Trigonal Sn2ZrTiO6 from first principles

Sn2ZrTiO6 was derived from Pb2ZrTiO6 (P4/mmm; itself made from PbTiO3 by substitution) by replacing Pb by Sn, then relaxing it anew from a structure of space group R3m.

Method
We optimised the atoms and lattice with plane-wave PBEsol in GPAW, keeping the symmetry. We then ran the hybrid PBE0 (VASP) on the result. For comparison we relaxed it with the machine-learned potential MACE-MPA-0.

Computing times, on virtual CPUs of a shared server
Method | k-points | One run
PBEsol (GPAW) | 5×5×5 | 5.5 min on 2 CPUs
rSCAN (VASP) | 5×5×5 | not given
PBE0 (VASP) | 3×3×3 | not given
MACE-MPA-0 | n/a | under 1 s on 1 CPU
One run is the wall time to compute the 10-atom cell from scratch, at fixed geometry with those k-points, plus any analysis of its bands, orbitals and charges, which differs between methods.

The PBE0 k-mesh misses a band edge, which was reached by a step of 0.76 eV along the PBEsol bands. In PBEsol, the conduction edge lies off the points of symmetry and was only roughly located, which at times puts the electron mass 10% or more off.

Properties
Band gap (eV): PBEsol gives 2.01, PBE0 gives 3.87
Formation energy (eV/atom): PBEsol gives −2.429, MACE-MPA-0 gives −2.491
Volume per atom (Å³): PBEsol gives 13.32, MACE-MPA-0 gives 14.36
Bulk modulus (GPa): MACE-MPA-0 gives 97
Harmonic-mean electron mass (m_e): PBEsol gives 1.339
Harmonic-mean hole mass (m_e): PBEsol gives 0.69

In PBEsol the gap is indirect; the valence edge is mainly O p and Sn s; the conduction edge is mainly Ti d.

Stability
At 0 K, MACE-MPA-0 finds a vibration that is very soft or unstable.

Structure
The crystal is trigonal (R3m). Its primitive cell in fractional coordinates:
a, b, c = 5.757, 5.757, 5.757 Å; α, β, γ = 59.45°, 59.45°, 59.45°
O 0.7438 0.2291 0.7438
O 0.2581 0.7173 0.2581
O 0.7438 0.7438 0.2291
O 0.2581 0.2581 0.7173
O 0.2291 0.7438 0.7438
O 0.7173 0.2581 0.2581
Ti 0.5141 0.5141 0.5141
Zr 0.0151 0.0151 0.0151
Sn 0.7928 0.7928 0.7928
Sn 0.2957 0.2957 0.2957